RbYbBr3 (Pm-3m)

RbYbBr3 was derived from CsYbBr3 (Pm-3m) by replacing Cs by Rb.

How was it computed?
HSE06: hybrid DFT (VASP), gave the structure
r2SCAN: meta-GGA DFT (VASP), relaxed for itself
r2SCAN+SOC: meta-GGA DFT (VASP), relaxed for itself

Computing times, on virtual CPUs of a shared Intel Xeon server
Method | k-points | One run
HSE06 (VASP) | 3×3×3 | 3 min on 1 CPU
r2SCAN (VASP) | 5×5×5 | 69 s on 1 CPU
r2SCAN+SOC (VASP) | 5×5×5 | 4.1 min on 2 CPUs
DD-PBE0 (VASP) | 3×3×3 | 1.7 min on 1 CPU
HSE06+BSE (VASP) | 4×4×4 | 6 min on 16 CPUs
One run is the wall time to compute the 5-atom cell from scratch, at fixed geometry with those k-points, plus any analysis of its bands, orbitals and charges, which differs between methods. One run of DD-PBE0 (VASP) leaves out the run for its permittivity. Semilocal runs correct the energies, forces and stresses of HSE06 (VASP) for a coarse k-mesh, and a single run's time leaves them out. The time of a method with +BSE in its name includes its semilocal bands and screening, but not the run whose gap it borrows.

The formation energy's elemental references include the Br2 molecule. HSE06: The 4f electrons are frozen in the core as in Yb2+, so there are no 4f levels or moments. r2SCAN: The 4f electrons are frozen in the core as in Yb2+, so there are no 4f levels or moments. r2SCAN+SOC: The 4f electrons are frozen in the core as in Yb2+, so there are no 4f levels or moments. HSE06 (VASP): With the Yb_2 pseudopotential, volumes can be far from those in all-electron runs with the same functional: YbO's is 5% smaller and YbF2's over 10% smaller, while YbS's is 4% larger. r2SCAN (VASP): With the Yb_2 pseudopotential, volumes can be far from those in all-electron runs with the same functional: YbO's is 5% smaller and YbF2's over 10% smaller, while YbS's is 4% larger. r2SCAN+SOC (VASP): With the Yb_2 pseudopotential, volumes can be far from those in all-electron runs with the same functional: YbO's is 5% smaller and YbF2's over 10% smaller, while YbS's is 4% larger. The HSE06 k-mesh is coarse, which can put its gap about 0.05 eV off.

Where are the atoms?
The crystal is cubic (Pm-3m). Its primitive cell in extended XYZ format, in Å:
5
Lattice="5.6597 0 0 0 5.6597 0 0 0 5.6597" pbc="T T T"
Br 0 2.83 2.83
Br 2.83 0 2.83
Br 2.83 2.83 0
Rb 0 0 0
Yb 2.83 2.83 2.83

Yb has 6 Br at 2.83 Å.

What does the calculation predict?
Property | HSE06 | r2SCAN | r2SCAN+SOC
Band gap (eV) | 5.27 | 4.85 | 4.75
Formation energy (eV/atom) | n/a | −2.384 | −2.377
Volume per atom (Å³) | 36.26 | 35.35 | 35.37
Bulk modulus (GPa) | 23 | 26 | n/a
Harmonic-mean electron mass (m_e) | n/a | 0.357 | n/a
Shear modulus (GPa) | 12 | 14 | n/a

In HSE06 the gap is indirect; the conduction edge is mainly Br s, Yb s and Rb s. Local-orbital PBEsol in the program PySCF disagrees on the band gap, giving 0.00 eV. All-electron PBEsol in the program FLEUR disagrees on the band gap, giving 0.20 eV. Excitons were added by the Bethe-Salpeter equation (HSE06+BSE, in VASP), on PBEsol bands moved rigidly to the gap of HSE06. The equation's k-mesh and limited bands can put its refractive index 5% off, or 10% near the absorption edge. HSE06's gap is often 1 to 3 eV too narrow in a wide-gap crystal, and about 1 eV in a thin film, which puts the excitons too low by as much, and an index up to 15% too high. In HSE06+BSE, the mean refractive index at 589 nm is 1.91.

What is known of its stability?
At 0 K, PBEsol in the program VASP finds a vibration that is very soft or unstable.